Relaxed structures: MoAl5

In MoAl5, one Mo atom in 6 was replaced by Sn or Sb. All runs used one cell of 36 atoms, in which the atoms and the lattice relaxed.

Sn substituting for Mo in MoAl5 (C2/c), 1 in 6, relaxed in r2SCAN:
{"group": "P-1", "cell": {"a": 8.525, "b": 8.533, "c": 9.345, "alpha": 98.85, "beta": 98.71, "gamma": 119.96}, "sites": [["Al", "2i", 0.0003, 0.6668, 0.9936], ["Al", "2i", 0.0228, 0.1389, 0.7548], ["Al", "2i", 0.0247, 0.8089, 0.7477], ["Al", "2i", 0.0313, 0.4682, 0.7547], ["Al", "2i", 0.1535, 0.4982, 0.4937], ["Al", "2i", 0.1576, 0.1572, 0.5063], ["Al", "2i", 0.2976, 0.1881, 0.2415], ["Al", "2i", 0.2987, 0.8526, 0.2445], ["Al", "2i", 0.3061, 0.531, 0.2423], ["Al", "2i", 0.3328, 0.3306, 0.9989], ["Al", "2i", 0.3356, 0.0002, 0.0008], ["Al", "2i", 0.3575, 0.7987, 0.7486], ["Al", "2i", 0.3605, 0.4767, 0.7583], ["Al", "2i", 0.3664, 0.1407, 0.7476], ["Al", "2i", 0.4971, 0.1524, 0.4934], ["Mo", "1a", 0, 0, 0], ["Mo", "2i", 0.1657, 0.8314, 0.497], ["Mo", "2i", 0.3339, 0.6674, 0.0003], ["Sn", "1h", 0.5, 0.5, 0.5]]}

Sn substituting for Mo in MoAl5 (C2/c), 1 in 6, relaxed in PBEsol:
{"group": "P-1", "cell": {"a": 8.545, "b": 8.553, "c": 9.332, "alpha": 72.18, "beta": 81.24, "gamma": 60.04}, "sites": [["Al", "2i", 0.0005, 0.157, 0.4932], ["Al", "2i", 0.0026, 0.33, 0.0014], ["Al", "2i", 0.1094, 0.1878, 0.7586], ["Al", "2i", 0.1165, 0.5229, 0.7586], ["Al", "2i", 0.1169, 0.8613, 0.7553], ["Al", "2i", 0.2148, 0.8101, 0.2525], ["Al", "2i", 0.2246, 0.4689, 0.2419], ["Al", "2i", 0.2268, 0.1403, 0.2526], ["Al", "2i", 0.3337, 0.6668, 0.007], ["Al", "2i", 0.3357, 0.0002, 0.9989], ["Al", "2i", 0.3452, 0.1518, 0.5071], ["Al", "2i", 0.3452, 0.502, 0.4931], ["Al", "2i", 0.4356, 0.5324, 0.7549], ["Al", "2i", 0.4414, 0.2022, 0.7483], ["Al", "2i", 0.4468, 0.8511, 0.7558], ["Mo", "1a", 0, 0, 0], ["Mo", "2i", 0.3335, 0.3325, 0.0002], ["Mo", "2i", 0.3343, 0.8313, 0.5029], ["Sn", "1g", 0, 0.5, 0.5]]}

Sb substituting for Mo in MoAl5 (C2/c), 1 in 6, relaxed in r2SCAN:
{"group": "P-1", "cell": {"a": 8.538, "b": 8.542, "c": 9.339, "alpha": 98.88, "beta": 98.79, "gamma": 119.89}, "sites": [["Al", "2i", 0.0006, 0.6669, 0.9934], ["Al", "2i", 0.0228, 0.1391, 0.7553], ["Al", "2i", 0.0247, 0.8092, 0.7475], ["Al", "2i", 0.0313, 0.4682, 0.7551], ["Al", "2i", 0.152, 0.4976, 0.4937], ["Al", "2i", 0.1565, 0.1561, 0.5066], ["Al", "2i", 0.2971, 0.1869, 0.2418], ["Al", "2i", 0.2984, 0.8523, 0.2439], ["Al", "2i", 0.3057, 0.5317, 0.2425], ["Al", "2i", 0.3329, 0.3304, 0.999], ["Al", "2i", 0.3357, 0.9999, 0.0004], ["Al", "2i", 0.3572, 0.798, 0.7483], ["Al", "2i", 0.3595, 0.4757, 0.7581], ["Al", "2i", 0.3667, 0.1406, 0.7474], ["Al", "2i", 0.4969, 0.1512, 0.4933], ["Mo", "1a", 0, 0, 0], ["Mo", "2i", 0.1659, 0.8312, 0.4966], ["Mo", "2i", 0.334, 0.667, 0.0001], ["Sb", "1h", 0.5, 0.5, 0.5]]}

Sb substituting for Mo in MoAl5 (C2/c), 1 in 6, relaxed in PBEsol:
{"group": "P-1", "cell": {"a": 8.558, "b": 8.564, "c": 9.325, "alpha": 98.9, "beta": 98.83, "gamma": 119.91}, "sites": [["Al", "2i", 0.0009, 0.6671, 0.9929], ["Al", "2i", 0.0215, 0.1387, 0.7557], ["Al", "2i", 0.025, 0.8104, 0.7473], ["Al", "2i", 0.0319, 0.4674, 0.7555], ["Al", "2i", 0.1514, 0.4974, 0.4932], ["Al", "2i", 0.1564, 0.1559, 0.5072], ["Al", "2i", 0.2969, 0.1868, 0.2416], ["Al", "2i", 0.2977, 0.8511, 0.2437], ["Al", "2i", 0.3059, 0.5318, 0.2421], ["Al", "2i", 0.3326, 0.3299, 0.9988], ["Al", "2i", 0.3361, 0.9999, 0.0006], ["Al", "2i", 0.356, 0.7971, 0.748], ["Al", "2i", 0.3597, 0.4763, 0.7583], ["Al", "2i", 0.3675, 0.1401, 0.7472], ["Al", "2i", 0.4969, 0.1508, 0.4928], ["Mo", "1a", 0, 0, 0], ["Mo", "2i", 0.1658, 0.8312, 0.4968], ["Mo", "2i", 0.3342, 0.6673, 0.0001], ["Sb", "1h", 0.5, 0.5, 0.5]]}
